Crystal record: GaAl2NAs2 (P3m1)

GaAl2NAs2 was modelled from GaAl2PAs2 (P3m1; itself made from AlAs by substitution) by replacing P by N.

Quantum ESPRESSO relaxed the cell in PBE, with GBRV 1.5 ultrasoft PBE pseudopotentials, cutoffs of 50 Ry for the orbitals and 400 Ry for the density, and Gaussian smearing of 0.1 eV. A copy was also relaxed with the machine-learned potential PET-OMAD-S.

Computing times, on virtual CPUs of a shared server
Method | k-points | One run
PBE (Quantum ESPRESSO) | 11×11×4 | 1.9 min on 2 CPUs
PET-OMAD-S | n/a | under 1 s on 1 CPU
One run is the wall time to compute the 6-atom cell from scratch, at fixed geometry with those k-points, plus any analysis of its bands, orbitals and charges, which differs between methods.

A machine-learned potential finds that this structure, once disturbed, distorts and gains at least 92 meV per atom. The density of states is a broadened average over interpolated bands, and can be 20% or more from the value at the Fermi level itself.

Formation energy (eV/atom): PBE gives −0.348, PET-OMAD-S gives −0.374
Volume per atom (Å³): PBE gives 18.92, PET-OMAD-S gives 18.24
Bulk modulus (GPa): PET-OMAD-S gives 86
Density of states at E_F (states/eV per atom): PBE gives 0.08

It has no band gap in PBE.

At 0 K, PET-OMAD-S finds no imaginary vibration in a supercell of 24 atoms.

The crystal is trigonal, P3m1 (No. 156), with a = 3.759 Å, c = 9.279 Å. Its sites are Al 1a (0, 0, 0.958), 1b (1/3, 2/3, 0.703); N 1a (0, 0, 0.753); Ga 1c (2/3, 1/3, 0.331); As 1c (2/3, 1/3, 0.067), 1b (1/3, 2/3, 0.437).